Relaxed structures: B2AsSb

Superlattices of B2AsSb and B2PSb were built with (0001) interfaces. Each has n planes of As and then n of P, and n was varied. Indices refer to the conventional cell of the ordered crystal (R3m). On the cubic axes of the simpler crystal in which As and Sb aren't told apart, (0001) is of the type {111}. Each stands free: its atoms and lattice relaxed, so the two kinds of layer share one in-plane lattice. The two pure crystals are given unstrained, in the same structure.

B4AsPSb2 (R3m), 2 + 2 superlattice, relaxed in PBEsol (Quantum ESPRESSO):
{"group": "R3m", "cell": {"a": 3.499, "c": 68.762}, "sites": [["As", "3a", 0, 0, 0.5004], ["As", "3a", 0, 0, 0.7492], ["B", "3a", 0, 0, 0.0922], ["B", "3a", 0, 0, 0.222], ["B", "3a", 0, 0, 0.3408], ["B", "3a", 0, 0, 0.4706], ["B", "3a", 0, 0, 0.592], ["B", "3a", 0, 0, 0.7193], ["B", "3a", 0, 0, 0.8434], ["B", "3a", 0, 0, 0.9707], ["P", "3a", 0, 0, 0.25], ["P", "3a", 0, 0, 0.9988], ["Sb", "3a", 0, 0, 0.1252], ["Sb", "3a", 0, 0, 0.3739], ["Sb", "3a", 0, 0, 0.6251], ["Sb", "3a", 0, 0, 0.8764]]}
